Relaxed structures: Ba8Mg4AsO11

A second As atom was put on O sites at different distances from the first, in As-doped Ba2MgO3. All runs used one cell of 24 atoms, in which the atoms and the lattice relaxed.

Ba8Mg4AsO11 (C2), spin-polarized, relaxed in r2SCAN:
{"group": "C2", "cell": {"a": 6.126, "b": 11.346, "c": 13.374, "beta": 94.44}, "sites": [["As", "2a", 0, 0.967, 0], ["Ba", "4c", 0.2342, 0.3895, 0.7988], ["Ba", "4c", 0.2422, 0.1035, 0.662], ["Ba", "4c", 0.2465, 0.7901, 0.5956], ["Ba", "4c", 0.2487, 0.2169, 0.1119], ["Mg", "4c", 0.191, 0.5118, 0.1077], ["Mg", "4c", 0.2399, 0.4974, 0.5774], ["O", "2a", 0, 0.4389, 0], ["O", "2b", 0, 0.5831, 0.5], ["O", "2b", 0, 0.9963, 0.5], ["O", "4c", 0.145, 0.6723, 0.1511], ["O", "4c", 0.182, 0.3286, 0.6066], ["O", "4c", 0.1993, 0.0945, 0.2999], ["O", "4c", 0.2021, 0.4027, 0.2252]]}

Ba8Mg4AsO11 (C2), spin-polarized, relaxed in PBEsol:
{"group": "C2", "cell": {"a": 6.079, "b": 11.245, "c": 13.284, "beta": 94.73}, "sites": [["As", "2b", 0, 0.9654, 0.5], ["Ba", "4c", 0.2335, 0.3895, 0.2989], ["Ba", "4c", 0.2414, 0.1035, 0.1614], ["Ba", "4c", 0.2459, 0.2171, 0.6139], ["Ba", "4c", 0.2463, 0.79, 0.0952], ["Mg", "4c", 0.1909, 0.5126, 0.6082], ["Mg", "4c", 0.2388, 0.4975, 0.078], ["O", "2a", 0, 0.5876, 0], ["O", "2a", 0, 0.9941, 0], ["O", "2b", 0, 0.435, 0.5], ["O", "4c", 0.1418, 0.6738, 0.6537], ["O", "4c", 0.1772, 0.3275, 0.1072], ["O", "4c", 0.1952, 0.0954, 0.7984], ["O", "4c", 0.2014, 0.402, 0.7269]]}

Ba4Mg2AsO5 (C2), close pair, spin-polarized, relaxed in r2SCAN:
{"group": "C2", "cell": {"a": 5.924, "b": 11.442, "c": 14.23, "beta": 92.36}, "sites": [["As", "2a", 0, 0.4268, 0], ["As", "2a", 0, 0.9627, 0], ["Ba", "4c", 0.2311, 0.7934, 0.5936], ["Ba", "4c", 0.2326, 0.1061, 0.6497], ["Ba", "4c", 0.233, 0.7063, 0.8677], ["Ba", "4c", 0.2345, 0.3901, 0.7856], ["Mg", "4c", 0.2315, 0.4975, 0.5746], ["Mg", "4c", 0.2481, 0.5194, 0.1362], ["O", "2b", 0, 0.5862, 0.5], ["O", "2b", 0, 0.9925, 0.5], ["O", "4c", 0.1699, 0.3312, 0.6041], ["O", "4c", 0.1862, 0.6743, 0.179], ["O", "4c", 0.2212, 0.095, 0.3104], ["O", "4c", 0.2329, 0.9025, 0.7619]]}

Ba4Mg2AsO5 (C2), close pair, spin-polarized, relaxed in PBEsol:
{"group": "C2", "cell": {"a": 5.872, "b": 11.352, "c": 14.113, "beta": 92.63}, "sites": [["As", "2b", 0, 0.4229, 0.5], ["As", "2b", 0, 0.9604, 0.5], ["Ba", "4c", 0.2297, 0.7936, 0.0937], ["Ba", "4c", 0.2317, 0.1066, 0.1493], ["Ba", "4c", 0.233, 0.3904, 0.2864], ["Ba", "4c", 0.2342, 0.7059, 0.3661], ["Mg", "4c", 0.2302, 0.4976, 0.0753], ["Mg", "4c", 0.2488, 0.5199, 0.6366], ["O", "2a", 0, 0.5905, 0], ["O", "2a", 0, 0.9908, 0], ["O", "4c", 0.166, 0.3302, 0.1052], ["O", "4c", 0.1837, 0.6761, 0.6801], ["O", "4c", 0.2185, 0.0962, 0.8086], ["O", "4c", 0.2325, 0.9013, 0.2605]]}

Ba4Mg2AsO5 (P1), middle pair, relaxed in r2SCAN:
24
Lattice="6.12 -0.1467 0.2713 2.9177 5.9425 -0.0066 -0.0426 -0.3201 13.3927" pbc="T T T"
O 4.151 4.935 0.463
Ba 7.487 4.598 1.068
O 7.1 1.965 1.573
Ba 4.522 2.437 1.743
Mg 1.552 0.337 1.917
O 3.292 0.418 2.791
As 3.084 4.648 3.693
Mg 4.448 0.267 4.328
Ba 1.72 1.523 5.128
O 4.382 1.729 5.558
As 7.859 4.384 6.084
Ba 4.79 4.006 6.305
O 1.447 0.892 7.61
Ba 4.779 0.916 8.164
O 5.044 3.625 8.909
Mg 4.546 5.609 9.148
Ba 7.734 3.017 9.288
O 2.979 0.621 10.251
O 8.913 5.437 10.311
Mg 7.231 5.567 11.338
Ba 4.392 3.21 11.55
O 6.935 3.585 11.798
Ba 1.112 0.991 12.268
O 4.561 0.844 12.872

Ba4Mg2AsO5 (P1), middle pair, relaxed in PBEsol:
24
Lattice="6.0942 -0.1588 0.2739 2.8918 5.8696 -0.0039 -0.0309 -0.3159 13.2766" pbc="T T T"
O 4.059 4.855 0.448
Ba 7.469 4.521 1.073
O 7.053 1.946 1.552
Ba 4.51 2.405 1.716
Mg 1.537 0.329 1.902
O 3.3 0.4 2.747
As 3.074 4.548 3.672
Mg 4.45 0.246 4.297
Ba 1.741 1.504 5.094
O 4.326 1.701 5.547
As 7.865 4.314 6.086
Ba 4.804 3.953 6.247
O 1.42 0.904 7.531
Ba 4.783 0.903 8.106
O 5.062 3.571 8.822
Mg 4.526 5.542 9.064
Ba 7.705 2.965 9.215
O 2.97 0.666 10.163
O 8.862 5.334 10.228
Mg 7.172 5.485 11.249
Ba 4.358 3.152 11.441
O 6.864 3.508 11.709
Ba 1.086 0.984 12.154
O 4.56 0.841 12.77

Ba4Mg2AsO5 (P1), far pair, relaxed in r2SCAN:
24
Lattice="6.7417 -0.1536 -0.0841 3.2268 5.8749 -0.191 -0.9246 -0.3275 12.2827" pbc="T T T"
O 4.7 4.82 0.193
Ba 8.843 4.525 0.593
O 2.502 1.905 1.321
Ba 5.016 2.396 1.734
Mg 2.281 -0.033 1.875
O 6.905 4.683 2.435
As 0.263 -0.053 3.699
Ba 1.784 2.794 3.812
Mg 4.417 -0.159 4.146
O 4.03 1.738 4.24
Ba 5.096 3.73 5.384
O 7.417 4.604 5.601
As 0.546 0.926 5.989
Ba 4.015 0.876 7.161
O 3.885 3.484 7.831
Ba 8.043 3.254 7.859
Mg 3.861 5.451 8.074
O 5.589 -0.244 9.034
O 2.249 0.166 9.312
Mg 3.977 -0.349 10.248
Ba 4.514 3.156 10.415
O 7.035 3.552 10.471
Ba 0.528 0.971 11.291
O 4.578 0.783 11.759

Ba4Mg2AsO5 (P1), far pair, relaxed in PBEsol:
24
Lattice="6.6916 -0.1609 -0.0869 3.1952 5.8192 -0.1943 -0.924 -0.3302 12.1745" pbc="T T T"
O 4.654 4.774 0.161
Ba 8.788 4.465 0.587
O 2.495 1.913 1.294
Ba 4.994 2.378 1.726
Mg 2.283 -0.03 1.847
O 6.852 4.589 2.402
As 0.269 -0.071 3.65
Ba 1.766 2.762 3.764
Mg 4.385 -0.172 4.114
O 3.999 1.73 4.18
Ba 5.041 3.685 5.344
O 7.353 4.538 5.572
As 0.526 0.933 5.919
Ba 3.971 0.855 7.113
Ba 7.975 3.199 7.786
O 3.843 3.431 7.751
Mg 3.815 5.403 7.988
O 5.521 -0.257 8.939
O 2.222 0.196 9.231
Mg 3.928 -0.355 10.171
Ba 4.461 3.105 10.322
O 6.954 3.49 10.386
Ba 0.508 0.962 11.189
O 4.56 0.775 11.673
